Relaxed structures: TaWS4

In TaWS4, every S atom was replaced by O, Se or Te. Each began in the structure of TaWS4, and the atoms and the lattice relaxed within its symmetry.

TaWS4 (P-6m2), relaxed in rVV10:
{"group": "P-6m2", "cell": {"a": 3.289, "c": 12.37}, "sites": [["S", "2g", 0, 0, 0.1259], ["S", "2i", "2/3", "1/3", 0.3707], ["Ta", "1b", 0, 0, 0.5], ["W", "1e", "2/3", "1/3", 0]]}

TaWSe4 (P-6m2), relaxed in rVV10:
{"group": "P-6m2", "cell": {"a": 3.425, "c": 13.079}, "sites": [["Se", "2g", 0, 0, 0.1276], ["Se", "2i", "2/3", "1/3", 0.3688], ["Ta", "1b", 0, 0, 0.5], ["W", "1e", "2/3", "1/3", 0]]}

TaWTe4 (P-6m2), relaxed in rVV10:
{"group": "P-6m2", "cell": {"a": 3.666, "c": 14.149}, "sites": [["Ta", "1b", 0, 0, 0.5], ["Te", "2g", 0, 0, 0.1275], ["Te", "2i", "2/3", "1/3", 0.3679], ["W", "1e", "2/3", "1/3", 0]]}

TaWSe4 (P-6m2), held on the lattice of TaWS4, relaxed in rVV10:
{"group": "P-6m2", "cell": {"a": 3.289, "c": 12.371}, "sites": [["Se", "2g", 0, 0, 0.1371], ["Se", "2i", "2/3", "1/3", 0.3594], ["Ta", "1b", 0, 0, 0.5], ["W", "1e", "2/3", "1/3", 0]]}
